Relaxed structures: CaCoNiGe2

In CaCoNiGe2, one Co atom in 5 was replaced by Fe or Ir. All runs used one cell of 25 atoms, in which the atoms and the lattice relaxed.

CaCoNiGe2 (I-4m2), spin-polarized, relaxed in HSE06 (doubtful):
{"group": "I-4m2", "cell": {"a": 4.129, "c": 9.929}, "sites": [["Ca", "2a", 0, 0, 0], ["Co", "2c", 0, 0.5, 0.25], ["Ge", "4e", 0, 0, 0.3692], ["Ni", "2d", 0, 0.5, 0.75]]}

Fe substituting for Co in CaCoNiGe2 (I-4m2), 1 in 5, spin-polarized, relaxed in PBEsol:
{"group": "I-4", "cell": {"a": 8.832, "c": 10.164}, "sites": [["Ca", "2b", 0, 0, 0.5], ["Ca", "8g", 0.1001, 0.7002, 0.0007], ["Co", "8g", 0.1001, 0.1995, 0.2498], ["Fe", "2d", 0, 0.5, 0.75], ["Ge", "4e", 0, 0, 0.1297], ["Ge", "8g", 0.0993, 0.6996, 0.6287], ["Ge", "8g", 0.0999, 0.7, 0.3701], ["Ni", "2c", 0, 0.5, 0.25], ["Ni", "8g", 0.1004, 0.2004, 0.7503]]}

Fe substituting for Co in CaCoNiGe2 (I-4m2), 1 in 5, spin-polarized, relaxed in r2SCAN (doubtful):
{"group": "I-4", "cell": {"a": 9.017, "c": 10.099}, "sites": [["Ca", "2b", 0, 0, 0.5], ["Ca", "8g", 0.0997, 0.7004, 0.002], ["Co", "8g", 0.1002, 0.2, 0.2496], ["Fe", "2d", 0, 0.5, 0.75], ["Ge", "4e", 0, 0, 0.1329], ["Ge", "8g", 0.1007, 0.7016, 0.366], ["Ge", "8g", 0.102, 0.7041, 0.6281], ["Ni", "2c", 0, 0.5, 0.25], ["Ni", "8g", 0.0983, 0.2025, 0.7508]]}

Fe substituting for Co in CaCoNiGe2 (I-4m2), 1 in 5, spin-polarized, relaxed in HSE06 (doubtful):
{"group": "I-4", "cell": {"a": 9.173, "c": 10.065}, "sites": [["Ca", "2b", 0, 0, 0.5], ["Ca", "8g", 0.0978, 0.7011, 0.0027], ["Co", "8g", 0.1016, 0.1968, 0.2491], ["Fe", "2d", 0, 0.5, 0.75], ["Ge", "4e", 0, 0, 0.1305], ["Ge", "8g", 0.1017, 0.7042, 0.3639], ["Ge", "8g", 0.1025, 0.7055, 0.6216], ["Ni", "2c", 0, 0.5, 0.25], ["Ni", "8g", 0.0973, 0.209, 0.7498]]}

Ir substituting for Co in CaCoNiGe2 (I-4m2), 1 in 5, spin-polarized, relaxed in PBEsol:
{"group": "I-4", "cell": {"a": 8.88, "c": 10.184}, "sites": [["Ca", "2b", 0, 0, 0.5], ["Ca", "8g", 0.0984, 0.6993, 0.9993], ["Co", "8g", 0.0951, 0.2005, 0.249], ["Ge", "4e", 0, 0, 0.1289], ["Ge", "8g", 0.1019, 0.6994, 0.3697], ["Ge", "8g", 0.1043, 0.7098, 0.6265], ["Ir", "2d", 0, 0.5, 0.75], ["Ni", "2c", 0, 0.5, 0.25], ["Ni", "8g", 0.1001, 0.2011, 0.7505]]}

Ir substituting for Co in CaCoNiGe2 (I-4m2), 1 in 5, spin-polarized, relaxed in r2SCAN (doubtful):
{"group": "I-4", "cell": {"a": 9.021, "c": 10.143}, "sites": [["Ca", "2b", 0, 0, 0.5], ["Ca", "8g", 0.0988, 0.6996, 0], ["Co", "8g", 0.095, 0.2003, 0.2494], ["Ge", "4e", 0, 0, 0.1311], ["Ge", "8g", 0.1024, 0.6995, 0.3673], ["Ge", "8g", 0.1043, 0.7082, 0.6288], ["Ir", "2d", 0, 0.5, 0.75], ["Ni", "2c", 0, 0.5, 0.25], ["Ni", "8g", 0.0986, 0.2019, 0.7502]]}

Ir substituting for Co in CaCoNiGe2 (I-4m2), 1 in 5, spin-polarized, relaxed in HSE06 (doubtful):
{"group": "I-4", "cell": {"a": 9.206, "c": 10.009}, "sites": [["Ca", "2b", 0, 0, 0.5], ["Ca", "8g", 0.0968, 0.702, 0.9995], ["Co", "8g", 0.0975, 0.1984, 0.2493], ["Ge", "4e", 0, 0, 0.1305], ["Ge", "8g", 0.1016, 0.7007, 0.3669], ["Ge", "8g", 0.1021, 0.7024, 0.6281], ["Ir", "2d", 0, 0.5, 0.75], ["Ni", "2c", 0, 0.5, 0.25], ["Ni", "8g", 0.098, 0.2055, 0.7474]]}
